Crystal record: ZrIrNiSi2 (I-4m2)

ZrIrNiSi2 was built from ZrCoNiSi2 (I-4m2) by replacing Co by Ir.

Structure relaxed by r2SCAN in our DFT code. Relaxed separately: the hybrid HSE06 (our DFT code), PBEsol (our DFT code) and the machine-learned potential SevenNet-0.

Computing times, on virtual CPUs of a shared AMD EPYC server
Method | k-points | One run
r2SCAN (our DFT code) | 10×10×10 | 53 s on 1 CPU
r2SCAN (VASP) | 10×10×10 | not given
PBEsol (our DFT code) | 10×10×10 | 32 s on 1 CPU
SCAN (VASP) | 10×10×10 | not given
MS-PBEl (VASP) | 10×10×10 | not given
HSE06 (our DFT code) | 8×8×8 | 68 s on 4 CPUs
HISS (our DFT code) | 8×8×8 | 44 s on 4 CPUs
RPA@PBEsol (VASP) | n/a | not given
SevenNet-0 | n/a | under 1 s on 1 CPU
PBEsol+DMFT (w2dynamics) | 14×14×14 | not given
One run is the wall time to compute the 5-atom cell from scratch, at fixed geometry with those k-points, plus any analysis of its bands, orbitals and charges, which differs between methods. The RPA's time for a cell covers about twenty starts of its program, on the primitive cell and several k-meshes, which count as one run. DMFT's k-points and times are for primitive cells, which can have fewer atoms, and one run covers its bands and all the iterations of its loop.

The properties listed below are for a state with no moment on Ni. HSE06 tends to make a metal's bands too wide and its moments too large, so a GGA is often nearer to measurement. The density of states is a broadened average over interpolated bands, and can be 20% or more from the value at the Fermi level itself.

The crystal is tetragonal (I-4m2). Its primitive cell in extended XYZ format, in Å:
5
Lattice="0 -3.788 0 0 0 3.788 -5.0543 -1.894 -1.894" pbc="T T T"
Si -1.154 -1.894 1.894
Si -3.901 -3.788 0
Ir -2.527 -1.894 0
Ni -2.527 -3.788 1.894
Zr 0 0 0

At 0 K, r2SCAN finds no imaginary vibration at the zone centre. The RPA's numerical error is about 5 meV per atom in a crystal with a clear gap and 15 in one without (40 in a magnetic metal), or at times three times that, so it doesn't resolve smaller differences. Its formation energies count from magnetic elements whose own energies can be 0.1 to 0.2 eV per atom off. In RPA@PBEsol (VASP), at the r2SCAN geometry and so with some strain energy, this crystal's formation energy from the elements is −0.816 eV/atom.

Property | r2SCAN | HSE06 | PBEsol | SevenNet-0
Formation energy (eV/atom) | −0.901 | −0.965 | −0.910 | −0.859
Volume per atom (Å³) | 14.51 | 14.36 | 14.34 | 14.87
Bulk modulus (GPa) | n/a | 211 | 205 | 188
Density of states at E_F (states/eV per atom) | 0.52 | 0.41 | 0.54 | n/a
Shear modulus (GPa) | n/a | 105 | 96 | 42
Debye temperature from elasticity (K) | n/a | 461 | 441 | 298
Highest phonon at Γ (cm⁻¹) | 536 | 555 | 544 | 508

It has no band gap in r2SCAN, and the states at the Fermi level are mainly Zr d, Ni d and Ir d. It has none in HSE06 or HISS either. Dynamical mean-field theory (PBEsol+DMFT in w2dynamics; U = 8.5 eV and J = 0.93 eV on Ni d) describes the paramagnet at 600 K. Such results depend on U and J. The paramagnet is a Fermi liquid. It has a mass enhancement of 1.1 and no large unscreened d moment.